Relaxed structures: TiCuAl2

One point defect at a time was put into TiCuAl2: Al vacancy (next to 9 Al and 3 Cu); Cu-on-Al antisite (next to 9 Al and 3 Cu); Cu vacancy. The perfect cell has 36 atoms. Its lattice was held, and the atoms relaxed.

TiCuAl2 (P1), relaxed in r2SCAN:
36
Lattice="4.1829 7.2496 0 -8.3698 0.0023 0 0.0005 -1.6113 8.8907" pbc="T T T"
Ti -5.58 0.001 0.075
Ti -2.79 0 0.075
Ti 0 -0.001 0.075
Ti -4.186 2.418 0.075
Ti -1.396 2.417 0.075
Ti 1.394 2.416 0.075
Ti -2.792 4.834 0.075
Ti -0.002 4.833 0.075
Ti 2.788 4.833 0.075
Cu -6.975 0.808 2.296
Cu -4.185 0.807 2.296
Cu -1.395 0.806 2.296
Cu -5.58 3.224 2.296
Cu -2.79 3.224 2.296
Cu 0 3.223 2.296
Cu -4.186 5.641 2.296
Cu -1.396 5.64 2.296
Cu 1.394 5.639 2.296
Al -5.58 1.613 4.303
Al -2.79 1.612 4.303
Al 0 1.611 4.303
Al -4.185 4.029 4.303
Al -1.396 4.029 4.303
Al 1.394 4.028 4.303
Al -2.791 6.446 4.303
Al -0.001 6.445 4.303
Al 2.789 6.444 4.303
Al -5.581 0.002 6.663
Al -2.791 0.001 6.663
Al -0.001 0 6.663
Al -4.186 2.418 6.663
Al -1.396 2.417 6.663
Al 1.394 2.417 6.663
Al -2.792 4.835 6.663
Al -0.002 4.834 6.663
Al 2.788 4.833 6.663

TiCuAl2 (P1), relaxed in PBEsol:
36
Lattice="4.1693 7.2253 0.0003 -8.3419 0.0019 -0.0003 0.0006 -1.6057 8.8636" pbc="T T T"
Ti -5.561 0.001 0.082
Ti -2.781 0 0.082
Ti 0 0 0.082
Ti -4.172 2.409 0.082
Ti -1.391 2.409 0.082
Ti 1.39 2.408 0.082
Ti -2.782 4.818 0.082
Ti -0.001 4.817 0.082
Ti 2.779 4.817 0.082
Cu -6.951 0.804 2.281
Cu -4.171 0.804 2.281
Cu -1.39 0.803 2.281
Cu -5.562 3.213 2.281
Cu -2.781 3.212 2.281
Cu 0 3.212 2.281
Cu -4.172 5.621 2.281
Cu -1.391 5.621 2.281
Cu 1.39 5.62 2.281
Al -5.561 1.607 4.282
Al -2.781 1.606 4.282
Al 0 1.606 4.282
Al -4.171 4.015 4.282
Al -1.391 4.015 4.282
Al 1.39 4.014 4.282
Al -2.782 6.424 4.282
Al -0.001 6.423 4.282
Al 2.78 6.422 4.282
Al -5.562 0.002 6.65
Al -2.781 0.002 6.65
Al 0 0.001 6.65
Al -4.172 2.411 6.65
Al -1.391 2.41 6.65
Al 1.389 2.409 6.651
Al -2.782 4.819 6.65
Al -0.001 4.818 6.651
Al 2.779 4.818 6.651

A neutral Al vacancy (next to 9 Al and 3 Cu) in TiCuAl2 (P1), 36-atom cell, relaxed in r2SCAN:
35
Lattice="4.1829 7.2496 0 -8.3698 0.0023 0 0.0005 -1.6113 8.8907" pbc="T T T"
Ti -5.582 -0.003 0.082
Ti -2.79 0.003 0.067
Ti 0.001 -0.005 0.083
Ti -4.177 2.419 0.091
Ti -1.406 2.419 0.091
Ti 1.394 2.418 0.088
Ti -2.792 4.83 0.084
Ti -0.001 4.833 0.063
Ti 2.787 4.833 0.063
Cu -6.974 0.783 2.286
Cu -4.236 0.773 2.301
Cu -1.343 0.772 2.301
Cu -5.568 3.226 2.299
Cu -0.013 3.225 2.299
Cu -2.79 3.291 2.311
Cu -4.174 5.645 2.282
Cu -1.408 5.645 2.282
Cu 1.394 5.65 2.289
Al -5.586 1.59 4.305
Al -2.79 1.613 4.28
Al 0.007 1.589 4.305
Al 1.395 4.03 4.29
Al -4.167 4.053 4.312
Al -1.414 4.052 4.312
Al -0.025 6.452 4.306
Al 2.813 6.451 4.306
Al -5.573 0.007 6.678
Al -2.791 0.001 6.658
Al -0.009 0.005 6.679
Al -4.187 2.416 6.656
Al -1.396 2.416 6.656
Al 1.394 2.401 6.652
Al -2.792 4.826 6.675
Al -0.012 4.839 6.65
Al 2.797 4.838 6.65

A neutral Al vacancy (next to 9 Al and 3 Cu) in TiCuAl2 (P1), 36-atom cell, relaxed in PBEsol:
35
Lattice="4.1693 7.2253 0.0003 -8.3419 0.0019 -0.0003 0.0006 -1.6057 8.8636" pbc="T T T"
Ti -5.565 -0.003 0.087
Ti -2.781 0.002 0.078
Ti 0.003 -0.004 0.088
Ti -4.164 2.41 0.094
Ti -1.399 2.409 0.094
Ti 1.389 2.407 0.1
Ti -2.782 4.817 0.085
Ti -0.003 4.817 0.078
Ti 2.78 4.816 0.078
Cu -6.951 0.76 2.277
Cu -4.217 0.774 2.284
Cu -1.343 0.773 2.284
Cu -5.548 3.214 2.287
Cu -0.014 3.213 2.288
Cu -2.781 3.273 2.29
Cu -4.142 5.636 2.271
Cu -1.421 5.635 2.271
Cu 1.39 5.632 2.28
Al -5.576 1.574 4.283
Al -2.78 1.608 4.256
Al 0.015 1.574 4.283
Al 1.39 4.016 4.273
Al -4.148 4.051 4.287
Al -1.414 4.05 4.287
Al -0.039 6.428 4.282
Al 2.818 6.427 4.282
Al -2.781 -0.001 6.643
Al -4.174 2.409 6.641
Al -1.389 2.409 6.641
Al 1.389 2.396 6.649
Al -0.009 4.821 6.643
Al 2.787 4.821 6.643
Al -5.561 0.003 6.658
Al -0.001 0.002 6.659
Al -2.782 4.818 6.652

A neutral Cu-on-Al antisite (next to 9 Al and 3 Cu) in TiCuAl2 (P1), 36-atom cell, relaxed in r2SCAN:
36
Lattice="4.1829 7.2496 0 -8.3698 0.0023 0 0.0005 -1.6113 8.8907" pbc="T T T"
Ti -2.792 4.83 0.048
Ti -5.583 0.001 0.072
Ti -2.79 0.003 0.079
Ti 0.002 0 0.072
Ti -4.18 2.419 0.06
Ti -1.402 2.419 0.06
Ti 1.394 2.414 0.098
Ti -0.009 4.837 0.094
Ti 2.795 4.837 0.094
Cu -6.974 0.746 2.302
Cu -4.204 0.803 2.283
Cu -1.375 0.802 2.284
Cu -5.571 3.218 2.309
Cu -2.79 3.242 2.275
Cu -0.009 3.216 2.309
Cu 1.394 5.64 2.312
Cu -4.126 5.668 2.292
Cu -1.455 5.667 2.292
Al -5.593 1.575 4.301
Al -2.79 1.612 4.259
Al 0.014 1.574 4.301
Al 1.395 4.026 4.322
Al -4.158 4.061 4.292
Al -1.423 4.06 4.292
Al -0.043 6.452 4.291
Al 2.831 6.451 4.291
Cu -6.974 -0.802 4.462
Al -2.791 -0.017 6.625
Al -4.203 2.426 6.628
Al -1.38 2.425 6.628
Al -2.792 4.856 6.647
Al -5.601 -0.007 6.658
Al 0.02 -0.009 6.658
Al 1.394 2.422 6.689
Al 0.002 4.83 6.672
Al 2.784 4.83 6.672

A neutral Cu-on-Al antisite (next to 9 Al and 3 Cu) in TiCuAl2 (P1), 36-atom cell, relaxed in PBEsol:
36
Lattice="4.1693 7.2253 0.0003 -8.3419 0.0019 -0.0003 0.0006 -1.6057 8.8636" pbc="T T T"
Ti -5.564 0 0.077
Ti -2.781 0.002 0.088
Ti 0.002 -0.001 0.077
Ti -4.168 2.41 0.067
Ti -1.396 2.409 0.067
Ti 1.389 2.404 0.105
Ti -2.782 4.815 0.055
Ti -0.009 4.82 0.104
Ti 2.786 4.82 0.104
Cu -6.951 0.739 2.287
Cu -4.188 0.803 2.269
Cu -1.373 0.802 2.269
Cu -5.553 3.207 2.296
Cu -2.781 3.229 2.26
Cu -0.009 3.206 2.296
Cu 1.389 5.622 2.299
Cu -4.108 5.652 2.278
Cu -1.454 5.651 2.278
Al -2.78 1.607 4.241
Al -5.578 1.567 4.279
Al 0.018 1.566 4.28
Al 1.39 4.013 4.301
Al -4.142 4.052 4.269
Al -1.419 4.052 4.27
Al -0.048 6.429 4.268
Al 2.827 6.428 4.268
Cu -6.951 -0.8 4.443
Al -5.583 -0.008 6.642
Al -2.781 -0.016 6.614
Al 0.021 -0.009 6.643
Al -4.188 2.417 6.617
Al -1.375 2.416 6.617
Al -2.782 4.84 6.631
Al 1.389 2.413 6.679
Al 0.003 4.814 6.661
Al 2.775 4.813 6.661

A neutral Cu vacancy in TiCuAl2 (P1), 36-atom cell, relaxed in r2SCAN:
35
Lattice="4.1829 7.2496 0 -8.3698 0.0023 0 0.0005 -1.6113 8.8907" pbc="T T T"
Ti -5.583 -0.001 0.089
Ti -2.788 -0.002 0.089
Ti -0.001 0.021 0.127
Ti -6.958 2.411 0.065
Ti -4.186 2.431 0.082
Ti -1.413 2.409 0.065
Ti -2.77 4.819 0.132
Ti 2.766 4.817 0.132
Ti -0.002 4.85 0.056
Cu -6.926 0.846 2.293
Cu -4.185 0.81 2.315
Cu -1.443 0.845 2.293
Cu -5.584 3.164 2.296
Cu -2.786 3.163 2.296
Cu 0 3.226 2.275
Cu -1.337 5.662 2.291
Cu 1.335 5.662 2.291
Al -4.185 4.048 4.247
Al -2.808 6.435 4.231
Al 2.806 6.433 4.231
Al -5.576 1.611 4.331
Al -2.793 1.611 4.331
Al 0 1.599 4.277
Al -1.407 4.034 4.279
Al 1.406 4.034 4.279
Al -0.001 6.451 4.324
Al -5.588 -0.006 6.648
Al -2.783 -0.007 6.648
Al -0.002 4.832 6.649
Al -0.001 -0.012 6.669
Al -4.186 2.437 6.684
Al -1.397 2.42 6.662
Al 1.394 2.419 6.662
Al -2.803 4.835 6.698
Al 2.799 4.833 6.698

A neutral Cu vacancy in TiCuAl2 (P1), 36-atom cell, relaxed in PBEsol:
35
Lattice="4.1693 7.2253 0.0003 -8.3419 0.0019 -0.0003 0.0006 -1.6057 8.8636" pbc="T T T"
Ti -5.563 -0.001 0.097
Ti -2.779 -0.002 0.097
Ti 0 0.018 0.139
Ti -6.939 2.404 0.07
Ti -4.172 2.417 0.091
Ti -1.405 2.403 0.07
Ti -2.764 4.805 0.14
Ti -0.002 4.829 0.063
Ti 2.761 4.804 0.14
Cu -4.171 0.807 2.304
Cu -6.902 0.851 2.278
Cu -1.44 0.85 2.279
Cu -5.571 3.15 2.281
Cu -2.771 3.149 2.281
Cu 0 3.215 2.264
Cu -1.326 5.64 2.277
Cu 1.324 5.639 2.277
Al -4.171 4.043 4.208
Al -2.806 6.409 4.191
Al 2.805 6.407 4.191
Al -5.557 1.606 4.316
Al -2.784 1.605 4.316
Al 0 1.594 4.259
Al -1.401 4.021 4.262
Al 1.401 4.02 4.262
Al -0.001 6.429 4.308
Al -5.57 -0.007 6.636
Al -2.772 -0.007 6.637
Al -0.001 4.816 6.64
Al 0 -0.012 6.653
Al -4.172 2.428 6.676
Al -1.394 2.413 6.652
Al 1.392 2.412 6.652
Al -2.794 4.818 6.685
Al 2.791 4.817 6.685
